Orthorhombic HfZrTi2Si4 from first principles

The starting structure is that of TiSi (Pmm2), with 1/4 of the Ti replaced by Zr and 1/4 of the Ti replaced by Hf in one ordered arrangement.

GPAW relaxed the cell in PBEsol, with GPAW's PBE PAW data sets, plane waves to 600 eV, Gaussian smearing of 0.1 eV.

Computing times, on virtual CPUs of a shared server
Method | k-points | One run
PBEsol (GPAW) | 10×5×9 | 2.8 min on 4 CPUs
r2SCAN (GPAW) | 10×5×9 | 3.1 min on 8 CPUs
One run is the wall time to compute the 8-atom cell from scratch, at fixed geometry with those k-points, plus any analysis of its bands, orbitals and charges, which differs between methods.

A machine-learned potential finds that this structure, once disturbed, distorts and gains at least 310 meV per atom. The density of states is a broadened average over interpolated bands, and can be 20% or more from the value at the Fermi level itself.

The crystal is orthorhombic, Pmmm (No. 47), with a = 3.739 Å, b = 4.438 Å, c = 7.599 Å. Its sites are Si 2q (0, 0, 0.264), 2t (1/2, 1/2, 0.264); Ti 1g (0, 1/2, 1/2), 1d (1/2, 0, 1/2); Zr 1b (1/2, 0, 0); Hf 1e (0, 1/2, 0).

Property | PBEsol
Formation energy (eV/atom) | −0.572
Volume per atom (Å³) | 15.76
Density of states at E_F (states/eV per atom) | 0.54

It has no band gap in PBEsol. The machine-learned potential SevenNet-0 has no result, as it relaxes the crystal to another structure.